Relaxed structures: Ti6V2CN3

In Ti6V2CN3, one Ti atom in 18 (site 1 of 6) was replaced by Zr, Sn or Pb. All runs used one cell of 36 atoms, in which the atoms and the lattice relaxed.

Ti6V2CN3 (Cm), relaxed in PBEsol:
{"group": "Cm", "cell": {"a": 9.593, "b": 4.024, "c": 8.313, "beta": 115.63}, "sites": [["C", "2a", 0.2497, 0, 0.3743], ["N", "2a", 0.0001, 0, 0.9998], ["N", "2a", 0.0014, 0, 0.5015], ["N", "2a", 0.2489, 0, 0.8747], ["Ti", "2a", 0.0134, 0, 0.2551], ["Ti", "2a", 0.0158, 0, 0.7598], ["Ti", "2a", 0.2327, 0, 0.1137], ["Ti", "2a", 0.235, 0, 0.62], ["Ti", "2a", 0.2666, 0.5, 0.3823], ["Ti", "2a", 0.4874, 0, 0.4952], ["V", "2a", 0.2741, 0.5, 0.8862], ["V", "2a", 0.4748, 0, 0.9874]]}

Ti6V2CN3 (Cm), relaxed in r2SCAN+rVV10:
{"group": "Cm", "cell": {"a": 9.648, "b": 4.036, "c": 8.362, "beta": 115.66}, "sites": [["C", "2a", 0.2497, 0, 0.3741], ["N", "2a", 0.0002, 0, 0.9996], ["N", "2a", 0.0017, 0, 0.5019], ["N", "2a", 0.2485, 0, 0.8747], ["Ti", "2a", 0.0135, 0, 0.255], ["Ti", "2a", 0.0155, 0, 0.7598], ["Ti", "2a", 0.2328, 0, 0.1137], ["Ti", "2a", 0.2355, 0, 0.6201], ["Ti", "2a", 0.2665, 0.5, 0.3825], ["Ti", "2a", 0.4875, 0, 0.4952], ["V", "2a", 0.2742, 0.5, 0.8858], ["V", "2a", 0.4745, 0, 0.9875]]}

Ti6V2CN3 (Cm), relaxed in HSE06:
{"group": "Cm", "cell": {"a": 9.637, "b": 4.01, "c": 8.346, "beta": 115.68}, "sites": [["C", "2a", 0.2498, 0.5, 0.6257], ["N", "2a", 0.2519, 0.5, 0.1257], ["N", "2a", 0.4987, 0.5, 0.4985], ["N", "2a", 0.4993, 0.5, 0], ["Ti", "2a", 0.0135, 0.5, 0.5053], ["Ti", "2a", 0.2328, 0, 0.6164], ["Ti", "2a", 0.2662, 0.5, 0.3811], ["Ti", "2a", 0.269, 0.5, 0.8872], ["Ti", "2a", 0.4826, 0.5, 0.2389], ["Ti", "2a", 0.4848, 0.5, 0.7441], ["V", "2a", 0.0293, 0.5, 0.0134], ["V", "2a", 0.2221, 0, 0.1137]]}

Ti6V2CN3 (Cm), relaxed in HISS:
{"group": "Cm", "cell": {"a": 9.601, "b": 3.974, "c": 8.385, "beta": 115.76}, "sites": [["C", "2a", 0.2504, 0, 0.3744], ["N", "2a", 0.0014, 0, 0.0006], ["N", "2a", 0.0023, 0, 0.5023], ["N", "2a", 0.2476, 0, 0.8737], ["Ti", "2a", 0.015, 0, 0.2562], ["Ti", "2a", 0.0155, 0, 0.7605], ["Ti", "2a", 0.2313, 0, 0.1127], ["Ti", "2a", 0.2347, 0, 0.619], ["Ti", "2a", 0.2669, 0.5, 0.3838], ["Ti", "2a", 0.4864, 0, 0.4939], ["V", "2a", 0.2795, 0.5, 0.8868], ["V", "2a", 0.4688, 0, 0.986]]}

Zr substituting for Ti (site 1 of 6) in Ti6V2CN3 (Cm), 1 in 18, relaxed in r2SCAN:
36
Lattice="4.8692 6.0505 -0.0658 -4.8692 6.0505 0.0658 -3.5912 0 7.6741" pbc="T T T"
N -0.01 4.024 0.004
N -0.01 8.077 0.004
V 0.262 2.013 0.056
V 0.164 6.05 0.109
V 0.262 10.088 0.056
V 1.752 4.051 0.844
V -3.025 6.05 0.843
V 1.752 8.05 0.844
N 1.946 6.05 0.911
N -2.853 4.017 0.993
N -2.853 8.084 0.993
Ti -1.02 3.956 1.843
Zr 3.922 6.05 1.809
Ti -1.02 8.145 1.843
Ti -3.646 4.026 2.949
Ti 1.194 6.05 2.893
Ti -3.646 8.075 2.949
N -1.81 4.036 3.82
Ti -1.686 6.05 3.835
N 3.032 6.05 3.835
N -1.81 8.064 3.82
Ti -1.704 2.022 3.941
Ti -1.704 10.079 3.941
Ti 0.046 4.035 4.685
Ti 0.046 8.066 4.685
C -4.674 4.033 4.84
C 0.172 6.05 4.763
C -4.674 8.068 4.84
Ti -4.841 6.05 4.865
Ti 2.036 6.05 5.637
Ti -2.812 4.057 5.719
Ti -2.812 8.044 5.719
Ti -0.589 6.05 6.744
Ti -5.431 3.951 6.837
Ti -5.431 8.15 6.837
N -3.554 0 7.596

Zr substituting for Ti (site 1 of 6) in Ti6V2CN3 (Cm), 1 in 18, relaxed in PBEsol:
36
Lattice="4.8259 6.0266 -0.0651 -4.8259 6.0266 0.0651 -3.5591 0 7.6078" pbc="T T T"
N -0.006 4.01 0.003
N -0.006 8.043 0.003
V 0.245 2.006 0.053
V 0.155 6.027 0.106
V 0.245 10.047 0.053
V 1.749 4.033 0.837
V -2.991 6.027 0.835
V 1.749 8.02 0.837
N 1.927 6.027 0.903
N -2.835 4.004 0.984
N -2.835 8.049 0.984
Ti -1.011 3.949 1.828
Zr 3.888 6.027 1.798
Ti -1.011 8.104 1.828
Ti -3.613 4.009 2.922
Ti 1.184 6.027 2.866
Ti -3.613 8.044 2.922
N -1.791 4.02 3.791
Ti -1.674 6.027 3.8
N 3.005 6.027 3.803
N -1.791 8.033 3.791
Ti -1.693 2.014 3.901
Ti -1.693 10.039 3.901
Ti 0.048 4.019 4.653
C 0.171 6.027 4.72
Ti 0.048 8.034 4.653
C -4.631 4.017 4.794
Ti -4.799 6.027 4.826
C -4.631 8.036 4.794
Ti 2.024 6.027 5.591
Ti -2.783 4.042 5.67
Ti -2.783 8.011 5.67
Ti -0.584 6.027 6.688
Ti -5.386 3.946 6.776
Ti -5.386 8.108 6.776
N -8.344 6.027 7.598

Zr substituting for Ti (site 1 of 6) in Ti6V2CN3 (Cm), 1 in 18, relaxed in r2SCAN+rVV10:
36
Lattice="4.8535 6.04 -0.0685 -4.8535 6.04 0.0685 -3.5841 0 7.6603" pbc="T T T"
N -0.009 4.017 0.004
N -0.009 8.063 0.004
V 0.255 2.009 0.053
V 0.156 6.04 0.108
V 0.255 10.071 0.053
V 1.752 4.044 0.843
V -3.009 6.04 0.844
V 1.752 8.036 0.843
N 1.939 6.04 0.908
N -2.845 4.01 0.992
N -2.845 8.07 0.992
Ti -1.013 3.947 1.842
Zr 3.912 6.04 1.806
Ti -1.013 8.133 1.842
Ti -3.64 4.019 2.943
Ti 1.184 6.04 2.884
Ti -3.64 8.061 2.943
N -1.806 4.029 3.813
Ti -1.686 6.04 3.823
N 3.019 6.04 3.825
N -1.806 8.051 3.813
Ti -1.705 2.019 3.932
Ti -1.705 10.061 3.932
Ti 0.047 4.028 4.678
Ti 0.047 8.052 4.678
C -4.661 4.026 4.832
C 0.168 6.04 4.753
C -4.661 8.054 4.832
Ti -4.826 6.04 4.863
Ti 2.031 6.04 5.626
Ti -2.802 4.052 5.71
Ti -2.802 8.028 5.71
Ti -0.595 6.04 6.729
Ti -5.421 3.943 6.825
Ti -5.421 8.137 6.825
N -8.399 6.04 7.651

Zr substituting for Ti (site 1 of 6) in Ti6V2CN3 (Cm), 1 in 18, relaxed in HSE06:
36
Lattice="4.8441 5.995 -0.0733 -4.8441 5.995 0.0733 -3.5847 0 7.6696" pbc="T T T"
N -0.014 3.983 0.002
N -0.014 8.007 0.002
V 0.285 1.992 0.072
V 0.189 5.995 0.107
V 0.285 9.998 0.072
V 1.716 4.017 0.829
V -3.04 5.995 0.846
V 1.716 7.973 0.829
N 1.932 5.995 0.907
N -2.838 3.977 1
N -2.838 8.013 1
Ti -1.022 3.924 1.838
Zr 3.892 5.995 1.794
Ti -1.022 8.066 1.838
Ti 1.185 5.995 2.896
Ti -3.626 3.98 2.957
Ti -3.626 8.01 2.957
N -1.806 3.999 3.819
Ti -1.684 5.995 3.843
N 3.012 5.995 3.826
N -1.806 7.991 3.819
Ti -1.694 2.004 3.935
Ti -1.694 9.986 3.935
Ti 0.038 3.998 4.675
Ti 0.038 7.992 4.675
C -4.659 3.995 4.841
C 0.162 5.995 4.756
C -4.659 7.995 4.841
Ti -4.817 5.995 4.854
Ti 2.012 5.995 5.62
Ti -2.811 4.006 5.714
Ti -2.811 7.984 5.714
Ti -0.585 5.995 6.735
Ti -5.409 3.909 6.841
Ti -5.409 8.081 6.841
N 1.292 5.995 7.511

Zr substituting for Ti (site 1 of 6) in Ti6V2CN3 (Cm), 1 in 18, relaxed in HISS:
36
Lattice="4.825 5.9591 -0.0753 -4.825 5.9591 0.0753 -3.5736 0 7.6763" pbc="T T T"
N -0.016 3.956 0.001
N -0.016 7.963 0.001
V 0.299 1.977 0.065
V 0.189 5.959 0.117
V 0.299 9.942 0.065
V 1.695 3.999 0.832
V 1.695 7.919 0.832
V -3.033 5.959 0.863
N 1.918 5.959 0.915
N -2.827 3.946 1.002
N -2.827 7.972 1.002
Ti -1.009 3.868 1.841
Zr 3.887 5.959 1.791
Ti -1.009 8.05 1.841
Ti 1.174 5.959 2.901
Ti -3.615 3.946 2.961
Ti -3.615 7.973 2.961
N -1.805 3.976 3.815
Ti -1.676 5.959 3.84
N 2.996 5.959 3.821
N -1.805 7.942 3.815
Ti -1.688 1.993 3.946
Ti -1.688 9.925 3.946
Ti 0.041 3.974 4.675
Ti 0.041 7.944 4.675
C -4.643 3.972 4.849
C 0.158 5.959 4.758
C -4.643 7.947 4.849
Ti -4.799 5.959 4.859
Ti 2.003 5.959 5.617
Ti -2.802 3.998 5.718
Ti -2.802 7.92 5.718
Ti -0.588 5.959 6.738
Ti -5.396 3.881 6.848
Ti -5.396 8.037 6.848
N 1.283 5.959 7.507

Sn substituting for Ti (site 1 of 6) in Ti6V2CN3 (Cm), 1 in 18, relaxed in r2SCAN:
36
Lattice="4.8683 6.0304 -0.0937 -4.8683 6.0304 0.0937 -3.6338 0 7.7147" pbc="T T T"
N -0.013 3.997 0.004
N -0.013 8.064 0.004
V 0.231 1.989 0.106
V 0.152 6.03 0.059
V 0.231 10.072 0.106
V -2.987 6.03 0.816
V 1.753 4.094 0.853
N 1.95 6.03 0.914
V 1.753 7.967 0.853
N -2.86 3.988 1.004
N -2.86 8.073 1.004
Ti -1.03 4.066 1.846
Ti -1.03 7.994 1.846
Sn -5.507 6.03 2.126
Ti 1.151 6.03 2.875
Ti -3.673 4.058 2.972
Ti -3.673 8.003 2.972
N -1.846 4.018 3.833
N -1.846 8.043 3.833
Ti -1.725 2.002 3.881
Ti -1.74 6.03 3.901
N 2.951 6.03 3.868
Ti -1.725 10.059 3.881
Ti 0.008 4.018 4.673
Ti 0.008 8.043 4.673
C 0.131 6.03 4.789
C -4.717 4.021 4.872
Ti -4.889 6.03 4.924
C -4.717 8.04 4.872
Ti 1.995 6.03 5.634
Ti -2.858 3.998 5.753
Ti -2.858 8.062 5.753
Ti -0.629 6.03 6.788
Ti -5.482 3.902 6.881
Ti -5.482 8.159 6.881
N -8.438 6.03 7.691

Sn substituting for Ti (site 1 of 6) in Ti6V2CN3 (Cm), 1 in 18, relaxed in PBEsol:
36
Lattice="4.823 6.0081 -0.0935 -4.823 6.0081 0.0935 -3.6009 0 7.6508" pbc="T T T"
N -0.009 3.988 0.003
N -0.009 8.028 0.003
V 0.214 1.987 0.096
V 0.144 6.008 0.065
V 0.214 10.029 0.096
V 1.748 4.073 0.844
V -2.954 6.008 0.809
V 1.748 7.944 0.844
N 1.936 6.008 0.915
N -2.841 3.977 0.996
N -2.841 8.039 0.996
Ti -1.021 4.03 1.835
Ti -1.021 7.987 1.835
Sn -5.459 6.008 2.111
Ti -3.639 4.029 2.947
Ti 1.136 6.008 2.854
Ti -3.639 7.987 2.947
Ti -1.713 1.995 3.849
N -1.826 4.003 3.806
N 2.925 6.008 3.825
N -1.826 8.014 3.806
Ti -1.713 10.021 3.849
Ti -1.727 6.008 3.86
Ti 0.01 4.002 4.647
Ti 0.01 8.014 4.647
C 0.128 6.008 4.744
C -4.671 4.008 4.828
C -4.671 8.008 4.828
Ti -4.844 6.008 4.886
Ti 1.98 6.008 5.586
Ti -2.825 3.991 5.706
Ti -2.825 8.026 5.706
Ti -0.627 6.008 6.732
Ti -5.437 3.901 6.82
Ti -5.437 8.115 6.82
N -8.358 6.008 7.628

Sn substituting for Ti (site 1 of 6) in Ti6V2CN3 (Cm), 1 in 18, relaxed in r2SCAN+rVV10:
36
Lattice="4.8506 6.0224 -0.0965 -4.8506 6.0224 0.0965 -3.6253 0 7.6992" pbc="T T T"
N -0.01 3.994 0.005
N -0.01 8.051 0.005
V 0.222 1.988 0.102
V 0.152 6.022 0.06
V 0.222 10.057 0.102
V -2.974 6.022 0.82
V 1.756 4.086 0.854
N 1.952 6.022 0.915
V 1.756 7.959 0.854
N -2.852 3.984 1.003
N -2.852 8.061 1.003
Ti -1.022 4.058 1.845
Ti -1.022 7.987 1.845
Sn -5.495 6.022 2.123
Ti 1.141 6.022 2.866
Ti -3.666 4.051 2.965
Ti -3.666 7.994 2.965
N -1.843 4.013 3.826
N -1.843 8.032 3.826
Ti -1.727 2 3.87
Ti -1.741 6.022 3.889
N 2.938 6.022 3.855
Ti -1.727 10.045 3.87
Ti 0.008 4.012 4.665
Ti 0.008 8.033 4.665
C 0.128 6.022 4.777
C -4.703 4.017 4.863
Ti -4.87 6.022 4.915
C -4.703 8.028 4.863
Ti 1.989 6.022 5.623
Ti -2.846 3.994 5.743
Ti -2.846 8.051 5.743
Ti -0.637 6.022 6.769
Ti -5.47 3.901 6.867
Ti -5.47 8.144 6.867
N -8.416 6.022 7.681

Sn substituting for Ti (site 1 of 6) in Ti6V2CN3 (Cm), 1 in 18, relaxed in HSE06:
36
Lattice="4.8512 5.9787 -0.1058 -4.8512 5.9787 0.1058 -3.6403 0 7.7044" pbc="T T T"
N -0.017 3.956 0.001
N -0.017 8.001 0.001
V 0.259 1.962 0.116
V 0.178 5.979 0.064
V 0.259 9.995 0.116
V 1.726 4.072 0.84
V -2.998 5.979 0.829
V 1.726 7.885 0.84
N 1.939 5.979 0.907
N -2.844 3.948 1.009
N -2.844 8.009 1.009
Ti -1.03 4.048 1.84
Ti -1.03 7.909 1.84
Sn -5.5 5.979 2.129
Ti 1.139 5.979 2.875
Ti -3.669 4.032 2.975
Ti -3.669 7.926 2.975
N -1.853 3.983 3.83
N -1.853 7.974 3.83
Ti -1.731 1.984 3.876
Ti -1.742 5.979 3.897
N 2.925 5.979 3.868
Ti -1.731 9.973 3.876
Ti -0.008 3.983 4.652
Ti -0.008 7.974 4.652
C 0.117 5.979 4.779
C -4.716 3.986 4.872
Ti -4.886 5.979 4.9
C -4.716 7.971 4.872
Ti 1.97 5.979 5.621
Ti -2.871 3.966 5.744
Ti -2.871 7.992 5.744
Ti -0.637 5.979 6.767
Ti -5.469 3.868 6.88
Ti -5.469 8.089 6.88
N -8.425 5.979 7.693

Sn substituting for Ti (site 1 of 6) in Ti6V2CN3 (Cm), 1 in 18, relaxed in HISS:
36
Lattice="4.851 5.9397 -0.1164 -4.851 5.9397 0.1164 -3.6573 0 7.6942" pbc="T T T"
N -0.022 3.93 0.005
N -0.022 7.95 0.005
V 0.272 1.951 0.137
V 0.199 5.94 0.055
V 0.272 9.928 0.137
V 1.729 4.044 0.826
V -3.004 5.94 0.841
V 1.729 7.835 0.826
N 1.922 5.94 0.881
N -2.837 3.919 1.011
N -2.837 7.961 1.011
Ti -1.025 4.124 1.841
Ti -1.025 7.755 1.841
Sn -5.506 5.94 2.129
Ti 1.131 5.94 2.862
Ti -3.684 4.013 2.972
Ti -3.684 7.866 2.972
N -1.87 3.956 3.822
N -1.87 7.923 3.822
Ti -1.741 1.972 3.856
Ti -1.759 5.94 3.916
N 2.905 5.94 3.879
Ti -1.741 9.907 3.856
Ti -0.023 3.956 4.634
Ti -0.023 7.923 4.634
C 0.104 5.94 4.777
C -4.734 3.958 4.868
Ti -4.893 5.94 4.883
C -4.734 7.921 4.868
Ti 1.953 5.94 5.612
Ti -2.891 3.931 5.733
Ti -2.891 7.948 5.733
Ti -0.648 5.94 6.755
Ti -5.47 3.851 6.879
Ti -5.47 8.028 6.879
N -8.435 5.94 7.695

Pb substituting for Ti (site 1 of 6) in Ti6V2CN3 (Cm), 1 in 18, relaxed in r2SCAN:
36
Lattice="4.8986 6.0229 -0.1056 -4.8986 6.0229 0.1056 -3.6744 0 7.7696" pbc="T T T"
N -0.02 3.987 0.001
V 0.113 6.023 0.041
N -0.02 8.059 0.001
V 0.256 1.987 0.093
V 0.256 10.059 0.093
V 1.74 4.097 0.84
V -2.967 6.023 0.784
V 1.74 7.949 0.84
N 1.881 6.023 0.882
N -2.873 3.977 1.013
N -2.873 8.069 1.013
Ti -1.042 4.076 1.856
Ti -1.042 7.97 1.856
Pb -5.457 6.023 2.196
Ti 1.157 6.023 2.885
Ti -3.682 4.006 3.002
Ti -3.682 8.039 3.002
Ti -1.746 1.994 3.92
N -1.866 4.011 3.861
Ti -1.771 6.023 3.933
N -1.866 8.035 3.861
Ti -1.746 10.052 3.92
N 2.941 6.023 3.964
Ti -0.014 4.014 4.695
Ti -0.014 8.031 4.695
C 0.105 6.023 4.819
C -4.759 4.019 4.906
C -4.759 8.027 4.906
Ti -4.949 6.023 5.029
Ti 1.968 6.023 5.657
Ti -2.897 3.986 5.792
Ti -2.897 8.059 5.792
Ti -0.639 6.023 6.85
Ti -5.525 3.852 6.938
Ti -5.525 8.194 6.938
N -8.46 6.023 7.72

Pb substituting for Ti (site 1 of 6) in Ti6V2CN3 (Cm), 1 in 18, relaxed in PBEsol:
36
Lattice="4.8491 6.0027 -0.1051 -4.8491 6.0027 0.1051 -3.6379 0 7.7" pbc="T T T"
N -0.016 3.98 0
N -0.016 8.026 0
V 0.237 1.984 0.08
V 0.111 6.003 0.053
V 0.237 10.022 0.08
V 1.737 4.078 0.832
V -2.932 6.003 0.776
V 1.737 7.927 0.832
N 1.882 6.003 0.896
N -2.852 3.967 1.003
N -2.852 8.038 1.003
Ti -1.033 4.023 1.844
Ti -1.033 7.982 1.844
Pb -5.407 6.003 2.177
Ti 1.137 6.003 2.866
Ti -3.648 3.984 2.974
Ti -3.648 8.022 2.974
N -1.845 3.996 3.831
N -1.845 8.009 3.831
Ti -1.735 1.988 3.889
Ti -1.755 6.003 3.881
N 2.911 6.003 3.903
Ti -1.735 10.017 3.889
Ti -0.01 4 4.668
Ti -0.01 8.006 4.668
C 0.103 6.003 4.768
C -4.707 4.006 4.86
C -4.707 7.999 4.86
Ti -4.901 6.003 4.98
Ti 1.956 6.003 5.605
Ti -2.86 3.987 5.742
Ti -2.86 8.018 5.742
Ti -0.638 6.003 6.785
Ti -5.475 3.86 6.87
Ti -5.475 8.146 6.87
N -8.379 6.003 7.653

Pb substituting for Ti (site 1 of 6) in Ti6V2CN3 (Cm), 1 in 18, relaxed in r2SCAN+rVV10:
36
Lattice="4.8804 6.0146 -0.1081 -4.8804 6.0146 0.1081 -3.6649 0 7.7529" pbc="T T T"
N -0.017 3.983 0.002
V 0.112 6.015 0.041
N -0.017 8.046 0.002
V 0.245 1.985 0.091
V 0.245 10.044 0.091
V 1.744 4.089 0.841
V -2.954 6.015 0.788
V 1.744 7.94 0.841
N 1.884 6.015 0.883
N -2.865 3.973 1.012
N -2.865 8.057 1.012
Ti -1.034 4.07 1.854
Ti -1.034 7.959 1.854
Pb -5.438 6.015 2.194
Ti 1.147 6.015 2.875
Ti -3.676 3.999 2.995
Ti -3.676 8.031 2.995
Ti -1.746 1.991 3.906
N -1.862 4.005 3.853
Ti -1.773 6.015 3.921
N 2.927 6.015 3.947
N -1.862 8.024 3.853
Ti -1.746 10.038 3.906
Ti -0.013 4.009 4.687
Ti -0.013 8.021 4.687
C 0.102 6.015 4.807
C -4.744 4.013 4.897
C -4.744 8.016 4.897
Ti -4.929 6.015 5.019
Ti 1.963 6.015 5.645
Ti -2.884 3.98 5.781
Ti -2.884 8.049 5.781
Ti -0.645 6.015 6.831
Ti -5.513 3.851 6.922
Ti -5.513 8.179 6.922
N -8.438 6.015 7.708

Pb substituting for Ti (site 1 of 6) in Ti6V2CN3 (Cm), 1 in 18, relaxed in HSE06:
36
Lattice="4.883 5.9691 -0.1195 -4.883 5.9691 0.1195 -3.6848 0 7.7613" pbc="T T T"
V 0.142 5.969 0.044
V 0.282 1.964 0.107
V 0.282 9.974 0.107
V 1.717 4.067 0.824
V -2.987 5.969 0.811
V 1.717 7.871 0.824
N 1.868 5.969 0.868
N -2.856 3.936 1.019
N -2.856 8.002 1.019
Ti -1.041 4.084 1.853
Ti -1.041 7.854 1.853
Pb -5.475 5.969 2.188
Ti 1.141 5.969 2.881
Ti -3.682 3.982 3.006
Ti -3.682 7.956 3.006
Ti -1.753 1.977 3.911
N -1.875 3.975 3.861
Ti -1.777 5.969 3.94
N -1.875 7.963 3.861
Ti -1.753 9.961 3.911
N 2.916 5.969 3.959
Ti -0.032 3.978 4.678
Ti -0.032 7.96 4.678
C 0.092 5.969 4.813
C -4.762 3.981 4.908
C -4.762 7.957 4.908
Ti -4.944 5.969 4.991
Ti 1.946 5.969 5.641
Ti -2.914 3.951 5.785
Ti -2.914 7.987 5.785
Ti -0.644 5.969 6.834
Ti -5.515 3.824 6.94
Ti -5.515 8.114 6.94
N -8.444 5.969 7.722
N -3.708 3.948 7.761
N -3.708 7.99 7.761

Pb substituting for Ti (site 1 of 6) in Ti6V2CN3 (Cm), 1 in 18, relaxed in HISS:
36
Lattice="4.886 5.9327 -0.1246 -4.886 5.9327 0.1246 -3.6955 0 7.7429" pbc="T T T"
N -0.03 3.922 0.002
V 0.155 5.933 0.036
N -0.03 7.943 0.002
V 0.294 1.956 0.132
V 0.294 9.91 0.132
V 1.717 4.044 0.811
V -2.999 5.933 0.826
N 1.851 5.933 0.837
V 1.717 7.822 0.811
N -2.852 3.905 1.019
N -2.852 7.96 1.019
Ti -1.036 4.14 1.848
Ti -1.036 7.725 1.848
Pb -5.498 5.933 2.181
Ti 1.144 5.933 2.864
Ti -3.69 3.965 2.999
Ti -3.69 7.901 2.999
N -1.886 3.95 3.848
N -1.886 7.916 3.848
Ti -1.757 1.963 3.895
Ti -1.782 5.933 3.941
Ti -1.757 9.902 3.895
N 2.91 5.933 3.975
Ti -0.039 3.954 4.653
Ti -0.039 7.911 4.653
C 0.086 5.933 4.807
C -4.775 3.955 4.895
C -4.775 7.91 4.895
Ti -4.946 5.933 4.976
Ti 1.938 5.933 5.633
Ti -2.931 3.91 5.765
Ti -2.931 7.955 5.765
Ti -0.647 5.933 6.816
Ti -5.514 3.798 6.931
Ti -5.514 8.067 6.931
N -8.453 5.933 7.716
